Crystal record: PtCo3Ge2 (P-6m2)

PtCo3Ge2 was derived from PtNi3Ge2 (P-6m2; itself made from Ni2Ge by substitution) by replacing Ni by Co.

The geometry is from r2SCAN (VASP, 500 eV cutoff) under symmetry constraints. Single-point runs followed with PBEsol+SOC (VASP). Values from PBEsol (VASP) and the machine-learned potential PET-OMat-S follow a separate relaxation.

Computing times, on virtual CPUs of a shared AMD EPYC server
Method | k-points | One run
r2SCAN (VASP) | 11×11×8 | 4.6 min on 8 CPUs
PBEsol (VASP) | 11×11×8 | 3.7 min on 2 CPUs
PBEsol+SOC (VASP) | 11×11×8 | 5.8 min on 4 CPUs
LAK (VASP) | 11×11×8 | 55 min on 2 CPUs
PET-OMat-S | n/a | under 1 s on 1 CPU
One run is the wall time to compute the 6-atom cell from scratch, at fixed geometry with those k-points, plus any analysis of its bands, orbitals and charges, which differs between methods.

A machine-learned potential finds that this structure, once disturbed, distorts and gains at least 84 meV per atom. r2SCAN tends to overstate a metal's moments. The density of states is a broadened average over interpolated bands, and can be 20% or more from the value at the Fermi level itself. Bulk PtCo3Ge2 was computed with parallel spins. At its relaxed geometry under PBEsol, the lower of two antiparallel starts ends within 15 meV per magnetic atom, so the true order is left open. That test may not hold for r2SCAN, which finds much larger moments.

The crystal is hexagonal (P-6m2). Its primitive cell in POSCAR format:
PtCo3Ge2
1.0
4.1619 0 0
-2.081 3.6043 0
0 0 5.1641
Co Ge Pt
3 2 1
Direct
0.3333 0.6667 0
0.6667 0.3333 0.7682
0.6667 0.3333 0.2318
0.3333 0.6667 0.5
0 0 0
0 0 0.5

Method | Formation energy (eV/atom) | Spin moment per atom (μB) | Volume per atom (Å³) | Density of states at E_F (states/eV per atom)
r2SCAN | −0.001 | 0.60 | 12.91 | 0.72
PBEsol | −0.108 | 0.22 | 12.40 | 0.94
PBEsol+SOC | n/a | 0.30 | n/a | 1.12
PET-OMat-S | −0.065 | n/a | 12.94 | n/a

It has no band gap in r2SCAN, and the states at the Fermi level are mainly Co d. N12 in the program VASP disagrees on the formation energy, giving −0.271 eV/atom.

At 0 K, PET-OMat-S finds it unstable against strain.